Computed properties of ZrPt2 (I4/mmm)

ZrPt2 was derived from HfPt2 (I4/mmm) by replacing Hf by Zr.

Method
Structure relaxed by r2SCAN in our DFT code. Relaxed separately: PBEsol (our DFT code).

Computing times, on virtual CPUs of a shared AMD EPYC server
Method | k-points | One run
r2SCAN (our DFT code) | 11×11×11 | 25 s on 1 CPU
r2SCAN (VASP) | 11×11×11 | not given
PBEsol (our DFT code) | 11×11×11 | 20 s on 1 CPU
MS-B86bl (VASP) | 11×11×11 | not given
r2SCAN+D3(BJ)+SOC (our DFT code) | 11×11×11 | 30 s on 1 CPU
HISS (our DFT code) | 9×9×9 | 27 s on 4 CPUs
HSE06 (our DFT code) | 9×9×9 | 25 s on 4 CPUs
One run is the wall time to compute the 3-atom cell from scratch, at fixed geometry with those k-points, plus any analysis of its bands, orbitals and charges, which differs between methods.

The plasma energy is the unscreened one, from the bands' slopes on the Fermi surface, which was sampled on a fine grid of its own, and not on the k-mesh. It is not the plasmon's energy, which is shifted by transitions between bands. Among metals that have been measured, Drude fits to optical data mostly come within 10% of such values for simple and noble metals. They are up to about 40% lower for transition metals and their compounds, and lower still for strongly correlated ones. The mean over directions is a root mean square. Spin-orbit coupling can matter with Pt: in tests on metals with 5d elements, it lowered the plasma energy by 5% typically and 17% at most. The product ρλ of resistivity and mean free path follows from the Fermi surface alone, which was sampled on a fine grid of its own, and not on the k-mesh. It assumes one mean free path λ for all electrons, and gives neither ρ nor λ by itself. The smaller it is, the less resistivity a thin film's or wire's surfaces add. As a guide to real films it is rough: among metals that have been measured, fits to resistivity against thickness match it for some, and are larger for most, at times tenfold. The mean over directions is a harmonic one. Spin-orbit coupling can matter with Pt: in tests on W and Pt, it raised ρλ by 10 to 25%.

Structure
The crystal is tetragonal, I4/mmm (No. 139), with a = 3.476 Å, c = 8.680 Å. Its sites are Zr 2a (0, 0, 0); Pt 4e (0, 0, 0.339).

Stability
At 0 K, PBEsol finds an imaginary vibration in a supercell of 192 atoms, which may only come from too few k-points.

Properties
Formation energy (eV/atom): r2SCAN gives −1.086, PBEsol gives −0.987
Volume per atom (Å³): r2SCAN gives 17.48, PBEsol gives 17.08
Drude plasma energy (mean over directions), in eV: r2SCAN gives 4.33, PBEsol gives 4.44
Resistivity times mean free path, ρλ (mean over directions), in 10⁻¹⁶ Ω m²: r2SCAN gives 14.9, PBEsol gives 13.4

It has no band gap in r2SCAN, and the states at the Fermi level are mainly Zr d and Pt d. It has none in HISS or HSE06 either. BLYP in the program VASP disagrees on the volume per atom, giving 18.79 Å³.